Relaxed structures: ZrO2

In ZrO2, every Zr atom was replaced by Ti, Sn or Hf. Each began in the structure of ZrO2, and the atoms and the lattice relaxed within its symmetry.

SnO2 (P21/c), held on the lattice of ZrO2, relaxed in PBEsol:
{"group": "P2_1/c", "cell": {"a": 5.128, "b": 5.212, "c": 5.295, "beta": 99.61}, "sites": [["O", "4e", 0.0727, 0.1801, 0.8592], ["O", "4e", 0.4462, 0.7462, 0.9555], ["Sn", "4e", 0.2698, 0.0329, 0.2035]]}
